Computed properties of AuCuAs (P4/nmm)

The starting structure is that of Cu2As (P4/nmm), with half of the Cu replaced by Au in one ordered arrangement.

We optimised the atoms and lattice with plane-wave PBEsol in VASP, keeping the symmetry. For comparison we relaxed it with the machine-learned potential PET-OMat-S.

Computing times, on virtual CPUs of a shared server
Method | k-points | One run
PBEsol (VASP) | 10×10×7 | 2.3 min on 1 CPU
PET-OMat-S | n/a | under 1 s on 1 CPU
One run is the wall time to compute the 6-atom cell from scratch, at fixed geometry with those k-points, plus any analysis of its bands, orbitals and charges, which differs between methods.

A machine-learned potential finds that this structure, once disturbed, distorts and gains at least 71 meV per atom. The density of states is a broadened average over interpolated bands, and can be 20% or more from the value at the Fermi level itself.

Property | PBEsol | PET-OMat-S
Formation energy (eV/atom) | 0.149 | 0.154
Volume per atom (Å³) | 16.53 | 17.24
Bulk modulus (GPa) | n/a | 101
Density of states at E_F (states/eV per atom) | 0.36 | n/a

It has no band gap in PBEsol, and the states at the Fermi level are mainly As p, Cu d and Au d.

At 0 K, PET-OMat-S finds it unstable, with imaginary vibration in a supercell of 48 atoms (down to 67i cm⁻¹). In PBEsol it is unstable against its elements.

The crystal is tetragonal (P4/nmm). Its primitive cell in POSCAR format:
AuCuAs
1.0
4.0808 0 0
0 4.0808 0
0 0 5.9539
Cu As Au
2 2 2
Direct
0.5 0 0.2923
0 0.5 0.7077
0.5 0 0.6884
0 0.5 0.3116
0.5 0.5 0
0 0 0